Relaxed structures: Mg3Au2Zn4

Films of Mg3Au2Zn4 with (010) faces were cut to different thicknesses. Each has the bulk's composition, and bare surfaces. Indices refer to the conventional cell of the ordered crystal (C2/m). The in-plane lattice was held at the bulk's, and all atoms relaxed.

The (010) surface of Mg3Au2Zn4 (C2/m), 4.3 Å film, relaxed in r2SCAN:
18
Lattice="12.2559 -0.0168 0 -0.9789 6.0923 0 0 0 15.1356" pbc="T T F"
Zn 2.788 2.249 6.286
Mg 5.638 3.038 6.301
Zn 8.489 3.827 6.286
Zn 0.087 1.943 6.512
Zn 11.19 4.132 6.512
Au 10.516 0.092 6.663
Au 0.761 5.984 6.663
Mg 7.824 0.74 6.77
Mg 3.453 5.335 6.77
Mg 10.07 2.281 8.365
Mg 1.207 3.795 8.365
Au 7.378 2.929 8.472
Au 3.899 3.146 8.472
Zn 5.551 1.094 8.624
Zn 5.726 4.981 8.624
Mg 0 0 8.835
Zn 2.851 0.789 8.849
Zn 8.426 5.287 8.849

The (010) surface of Mg3Au2Zn4 (C2/m), 4.3 Å film, relaxed in PBEsol:
18
Lattice="12.272 -0.0012 0 -0.9726 6.0032 0 0 0 15.1356" pbc="T T F"
Zn 2.792 2.22 6.328
Mg 5.65 3.001 6.335
Zn 8.507 3.782 6.328
Zn 0.113 1.921 6.466
Zn 11.187 4.081 6.466
Au 10.539 0.133 6.636
Au 0.761 5.869 6.636
Mg 7.834 0.718 6.765
Mg 3.465 5.283 6.765
Mg 10.087 2.281 8.371
Mg 1.212 3.721 8.371
Au 7.383 2.867 8.499
Au 3.916 3.135 8.499
Zn 5.537 1.08 8.669
Zn 5.763 4.922 8.669
Mg 0 0 8.801
Zn 2.857 0.781 8.808
Zn 8.442 5.221 8.808

The (010) surface of Mg3Au2Zn4 (C2/m), 6.4 Å film, relaxed in r2SCAN:
27
Lattice="12.2559 -0.0168 0 -0.9789 6.0923 0 0 0 17.2711" pbc="T T F"
Zn 0.106 1.955 6.385
Zn 2.736 2.287 6.372
Zn 8.541 3.789 6.372
Zn 11.171 4.12 6.385
Mg 5.638 3.038 6.456
Au 10.522 0.135 6.596
Au 0.755 5.94 6.596
Mg 7.856 0.792 6.737
Mg 3.421 5.284 6.737
Mg 0 0 8.636
Zn 2.985 0.761 8.636
Zn 5.53 1.07 8.636
Mg 10.206 2.242 8.636
Au 7.471 2.832 8.636
Au 3.805 3.244 8.636
Mg 1.071 3.833 8.636
Zn 5.747 5.006 8.636
Zn 8.292 5.314 8.636
Mg 7.856 0.792 10.534
Mg 3.421 5.284 10.534
Au 10.522 0.135 10.675
Au 0.755 5.94 10.675
Mg 5.638 3.038 10.815
Zn 0.106 1.955 10.886
Zn 2.736 2.287 10.899
Zn 8.541 3.789 10.899
Zn 11.171 4.12 10.886

The (010) surface of Mg3Au2Zn4 (C2/m), 6.4 Å film, relaxed in PBEsol:
27
Lattice="12.272 -0.0012 0 -0.9726 6.0032 0 0 0 17.2711" pbc="T T F"
Zn 0.168 1.941 6.376
Zn 2.773 2.213 6.399
Mg 5.65 3.001 6.439
Zn 8.526 3.789 6.399
Zn 11.131 4.061 6.376
Au 10.549 0.209 6.585
Au 0.75 5.792 6.585
Mg 7.871 0.776 6.721
Mg 3.428 5.225 6.721
Mg 0 0 8.636
Zn 2.946 0.736 8.636
Zn 5.513 1.058 8.636
Mg 10.193 2.263 8.636
Au 7.45 2.798 8.636
Au 3.85 3.204 8.636
Mg 1.106 3.739 8.636
Zn 5.786 4.944 8.636
Zn 8.353 5.266 8.636
Mg 7.871 0.776 10.55
Mg 3.428 5.225 10.55
Au 10.549 0.209 10.686
Au 0.75 5.792 10.686
Mg 5.65 3.001 10.833
Zn 0.168 1.941 10.896
Zn 2.773 2.213 10.872
Zn 8.526 3.789 10.872
Zn 11.131 4.061 10.896

The (010) surface of Mg3Au2Zn4 (C2/m), 8.5 Å film, relaxed in r2SCAN:
36
Lattice="12.2559 -0.0168 0 -0.9789 6.0923 0 0 0 19.4067" pbc="T T F"
Zn 2.768 2.191 6.42
Mg 5.638 3.038 6.425
Zn 8.509 3.884 6.42
Zn 0.135 1.97 6.464
Zn 11.142 4.106 6.464
Au 10.563 0.142 6.659
Mg 7.877 0.759 6.704
Mg 3.4 5.317 6.704
Au 0.714 5.933 6.659
Zn 5.548 1.063 8.569
Mg 10.195 2.238 8.635
Au 7.469 2.826 8.557
Au 3.808 3.249 8.557
Mg 1.082 3.838 8.635
Zn 5.729 5.013 8.569
Zn 3.029 0.664 8.73
Zn 8.248 5.411 8.73
Mg 0 0 8.765
Mg 5.638 3.038 10.642
Zn 2.61 2.374 10.677
Zn 8.667 3.702 10.677
Au 10.425 0.195 10.85
Mg 7.7 0.783 10.772
Zn 0.09 1.975 10.837
Zn 11.187 4.101 10.837
Mg 3.577 5.292 10.772
Au 0.851 5.881 10.85
Mg 10.017 2.262 12.702
Au 7.331 2.879 12.748
Au 3.946 3.197 12.748
Mg 1.26 3.813 12.702
Zn 5.503 1.068 12.943
Zn 5.774 5.007 12.943
Mg 0 0 12.982
Zn 2.871 0.846 12.987
Zn 8.406 5.229 12.987

The (010) surface of Mg3Au2Zn4 (C2/m), 8.5 Å film, relaxed in PBEsol:
36
Lattice="12.272 -0.0012 0 -0.9726 6.0032 0 0 0 19.4067" pbc="T T F"
Zn 0.18 1.949 6.43
Zn 2.789 2.161 6.436
Mg 5.65 3.001 6.414
Zn 8.511 3.841 6.436
Zn 11.12 4.053 6.43
Au 10.574 0.199 6.627
Au 0.726 5.803 6.627
Mg 7.882 0.746 6.676
Mg 3.417 5.256 6.676
Zn 5.518 1.052 8.581
Mg 10.193 2.25 8.63
Au 7.459 2.777 8.572
Au 3.84 3.225 8.572
Mg 1.107 3.752 8.63
Zn 5.781 4.95 8.581
Mg 0 0 8.73
Zn 2.994 0.657 8.709
Zn 8.306 5.345 8.709
Zn 2.656 2.344 10.698
Mg 5.65 3.001 10.677
Zn 8.643 3.658 10.698
Au 10.462 0.223 10.835
Mg 7.729 0.749 10.777
Zn 0.132 1.949 10.826
Zn 11.168 4.053 10.826
Mg 3.571 5.253 10.777
Au 0.837 5.779 10.835
Mg 10.04 2.254 12.731
Mg 1.26 3.748 12.731
Au 7.348 2.801 12.779
Au 3.951 3.201 12.779
Mg 0 0 12.993
Zn 2.861 0.84 12.971
Zn 5.47 1.052 12.976
Zn 5.83 4.95 12.976
Zn 8.438 5.162 12.971
